Computed properties of Co4PtNi8 (C2/m)

The starting structure is a calculated one from the Alexandria database (agm006044545).

Method
The DFT code relaxed the cell in r2SCAN, with the DFT code's soft PAW datasets, plane waves to 500 eV, Gaussian smearing of 0.1 eV. That geometry also served for the hybrid HSE06. A copy was also relaxed with PBEsol and the machine-learned potential SevenNet-0.

Computing times, on virtual CPUs of a shared AMD EPYC server
Method | k-points | One run
r2SCAN | 10×10×3 | 2.4 min on 4 CPUs
PBEsol | 10×10×3 | 90 s on 4 CPUs
r2SCAN (second run) | 10×10×3 | 2.3 min on 6 CPUs
HSE06 | 10×10×3 | 3.3 min on 16 CPUs
HSE12s | 10×10×3 | 4.9 min on 16 CPUs
SevenNet-0 | n/a | under 1 s on 1 CPU
PBEsol+DMFT (w2dynamics) | 10×10×4 | not given
One run is the wall time to compute the 13-atom cell from scratch, at fixed geometry with those k-points, plus any analysis of its bands, orbitals and charges, which differs between methods. DMFT's k-points and times are for primitive cells, which can have fewer atoms, and one run covers its bands and all the iterations of its loop.

r2SCAN tends to overstate a metal's moments. HSE06 tends to make a metal's bands too wide and its moments too large, so a GGA is often nearer to measurement. The density of states is a broadened average over interpolated bands, and can be 20% or more from the value at the Fermi level itself. The spins were started parallel, and another order may lie lower.

Properties
Property | r2SCAN | HSE06 | PBEsol | SevenNet-0
Formation energy (eV/atom) | −0.018 | n/a | −0.009 | 0.012
Spin moment per atom (μB) | 1.06 | 1.11 | 0.94 | n/a
Volume per atom (Å³) | 11.02 | n/a | 10.81 | 11.30
Bulk modulus (GPa) | n/a | n/a | 237 | 234
Density of states within 0.4 eV of E_F (states/eV per atom) | 1.01 | 0.34 | 1.27 | n/a
Shear modulus (GPa) | n/a | n/a | 112 | 70

It has no band gap in r2SCAN, and the states at the Fermi level are mainly Ni d and Co d. It has none in HSE06 or HSE12s either. Dynamical mean-field theory (PBEsol+DMFT in w2dynamics; U = 7.3 eV and J = 0.88 eV on Co d; U = 8.5 eV and J = 0.93 eV on Ni d) describes the paramagnet at 600 K. Such results depend on U and J. The paramagnet is a metal whose quasiparticles are damped, so its mass enhancement is rough. It has a mass enhancement of 2.8 and unscreened d moments of up to 1.3 μB.

Stability
At 0 K, SevenNet-0 finds no imaginary vibration in a supercell of 52 atoms.

Structure
The crystal is monoclinic, C2/m (No. 12), with a = 7.900 Å, b = 3.501 Å, c = 10.386 Å, β = 93.9°. Its sites are Co 4i (0.155, 0, 0.5368), 4i (0.618, 0, 0.1624); Ni 4i (0.079, 0, 0.7621), 4i (0.230, 0, 0.3132), 4i (0.305, 0, 0.0860), 4i (0.539, 0, 0.3865); Pt 2a (0, 0, 0).